Trigonal TaNb3WAs5 from first principles

TaNb3WAs5 was derived from TaNb3WN5 (P3m1; itself made from NbN by substitution) by replacing N by As.

How was it computed?
Structure relaxed by PBEsol in the program VASP. Relaxed separately: the machine-learned potential MACE-MPA-0.

Computing times, on virtual CPUs of a shared server
Method | k-points | One run
PBEsol (VASP) | 10×10×2 | 3.3 min on 1 CPU
LAK (VASP) | 10×10×2 | 8.6 min on 2 CPUs
MACE-MPA-0 | n/a | under 1 s on 1 CPU
One run is the wall time to compute the 10-atom cell from scratch, at fixed geometry with those k-points, plus any analysis of its bands, orbitals and charges, which differs between methods.

The density of states is a broadened average over interpolated bands, and can be 20% or more from the value at the Fermi level itself.

What does the calculation predict?
Property | PBEsol | MACE-MPA-0
Formation energy (eV/atom) | −0.558 | −0.466
Volume per atom (Å³) | 16.87 | 17.21
Bulk modulus (GPa) | n/a | 171
Density of states at E_F (states/eV per atom) | 0.31 | n/a

It has no band gap in PBEsol, and the states at the Fermi level are mainly Nb d and W d.

What is known of its stability?
At 0 K, MACE-MPA-0 finds no imaginary vibration in a supercell of 40 atoms.

Where are the atoms?
The crystal is trigonal (P3m1). Its primitive cell in JSON:
{"lattice_angstrom": [[1.6828, -2.9147, 0.0], [-3.3656, 0.0, 0.0], [0.0, 0.0, -17.1924]], "species": ["As", "As", "As", "As", "As", "Nb", "Nb", "Nb", "Ta", "W"], "fractional": [[0.6667, 0.3333, 0.0], [0.6667, 0.3333, 0.798], [0.6667, 0.3333, 0.5963], [0.6667, 0.3333, 0.4036], [0.6667, 0.3333, 0.2022], [0.0, 0.0, 0.899], [0.0, 0.0, 0.3028], [0.0, 0.0, 0.1009], [0.0, 0.0, 0.6973], [0.0, 0.0, 0.5]]}